Relaxed structures: TaNbS5

In TaNbS5, every S atom was replaced by Se or Te. Each began in the structure of TaNbS5, and the atoms and the lattice relaxed within its symmetry.

TaNbSe5 (Pm), unstable to distortion according to a learned potential, relaxed in PBE (VASP):
{"group": "Pm", "cell": {"a": 7.291, "b": 4.116, "c": 7.99, "beta": 98.34}, "sites": [["Nb", "1a", 0.8985, 0, 0.1914], ["Se", "1a", 0.0013, 0, 0.4995], ["Se", "1a", 0.2213, 0, 0.1364], ["Se", "1a", 0.7809, 0, 0.8615], ["Se", "1b", 0.2899, 0.5, 0.791], ["Se", "1b", 0.7065, 0.5, 0.203], ["Ta", "1a", 0.1016, 0, 0.8172]]}

TaNbSe5 (Pm), held on the lattice of TaNbS5, relaxed in PBE (VASP):
{"group": "Pm", "cell": {"a": 4.91, "b": 4.763, "c": 7.804, "beta": 108.3}, "sites": [["Nb", "1a", 0.8371, 0, 0.1755], ["Se", "1a", 0.0001, 0, 0.5005], ["Se", "1a", 0.3463, 0, 0.1935], ["Se", "1a", 0.6526, 0, 0.8042], ["Se", "1b", 0.2111, 0.5, 0.9218], ["Se", "1b", 0.7903, 0.5, 0.0807], ["Ta", "1a", 0.1625, 0, 0.8238]]}
